Relaxed structures: YSe

Films of YSe with (001) faces were cut to different thicknesses. Each has the bulk's composition, and bare surfaces. The in-plane lattice was held at the bulk's, and all atoms relaxed.

The (001) surface of YSe (Fm-3m), 8.5 Å film, relaxed in PBEsol:
6
Lattice="4.0238 0 0 0 4.0238 0 0 0 18.6841" pbc="T T F"
Se 2.012 2.012 6.29
Y 0 0 6.689
Se 0 0 9.342
Y 2.012 2.012 9.342
Y 0 0 11.995
Se 2.012 2.012 12.395

The (001) surface of YSe (Fm-3m), 11.4 Å film, relaxed in PBEsol:
8
Lattice="4.0238 0 0 0 4.0238 0 0 0 21.5262" pbc="T T F"
Se 2.012 2.012 6.164
Y 0 0 6.682
Y 2.012 2.012 9.069
Se 0 0 9.489
Se 2.012 2.012 12.037
Y 0 0 12.457
Y 2.012 2.012 14.844
Se 0 0 15.362

The (001) surface of YSe (Fm-3m), 14.2 Å film, relaxed in PBEsol:
10
Lattice="4.0238 0 0 0 4.0238 0 0 0 24.3683" pbc="T T F"
Se 2.012 2.012 6.219
Y 0 0 6.69
Y 2.012 2.012 9.177
Se 0 0 9.413
Y 0 0 12.184
Se 2.012 2.012 12.184
Se 0 0 14.956
Y 2.012 2.012 15.191
Y 0 0 17.679
Se 2.012 2.012 18.149

The (001) surface of YSe (Fm-3m), 17.1 Å film, relaxed in PBEsol:
12
Lattice="4.0238 0 0 0 4.0238 0 0 0 27.2104" pbc="T T F"
Se 2.012 2.012 6.282
Y 0 0 6.722
Y 2.012 2.012 9.28
Se 0 0 9.412
Y 0 0 12.165
Se 2.012 2.012 12.187
Se 0 0 15.023
Y 2.012 2.012 15.045
Se 2.012 2.012 17.798
Y 0 0 17.93
Y 2.012 2.012 20.489
Se 0 0 20.928
